Computed properties of Al5As2Sb3 (R3m)

Al5As2Sb3 was built from Ga5As2Sb3 (R3m; itself made from GaSb by substitution) by replacing Ga by Al.

How was it computed?
Structure relaxed by PBE in the program VASP. Also run on that structure: TPSS (VASP). Relaxed separately: the machine-learned potential PET-OMat-S.

Computing times, on virtual CPUs of a shared server
Method | k-points | One run
PBE (VASP) | 7×7×7 | 3.2 min on 1 CPU
TPSS (VASP) | 7×7×7 | 13 min on 1 CPU
PET-OMat-S | n/a | under 1 s on 1 CPU
One run is the wall time to compute the 10-atom cell from scratch, at fixed geometry with those k-points, plus any analysis of its bands, orbitals and charges, which differs between methods.

Where are the atoms?
The crystal is trigonal (R3m). Its primitive cell in JSON:
{"lattice_angstrom": [[0.0, -2.1342, -3.6965], [0.0, -4.2683, 0.0], [-17.4373, 2.1342, 1.2322]], "species": ["Al", "Al", "Al", "Al", "Al", "As", "As", "Sb", "Sb", "Sb"], "fractional": [[0.005, 0.005, 0.0149], [0.6017, 0.6017, 0.8051], [0.1985, 0.1985, 0.5954], [0.7952, 0.7952, 0.3855], [0.4, 0.4, 0.2001], [0.4477, 0.4477, 0.343], [0.0526, 0.0526, 0.1577], [0.653, 0.653, 0.9591], [0.2498, 0.2498, 0.7495], [0.8466, 0.8466, 0.5398]]}

What is known of its stability?
At 0 K, PET-OMat-S finds no imaginary vibration in a supercell of 40 atoms.

What does the calculation predict?
Property | PBE | PET-OMat-S | TPSS
Band gap (eV) | 0.47 | n/a | 0.70
Formation energy (eV/atom) | −0.259 | −0.246 | n/a
Volume per atom (Å³) | 27.51 | 27.48 | n/a
Bulk modulus (GPa) | n/a | 55 | n/a

In PBE the gap is direct; the valence edge is mainly Sb p; the conduction edge is mainly Al s and As s.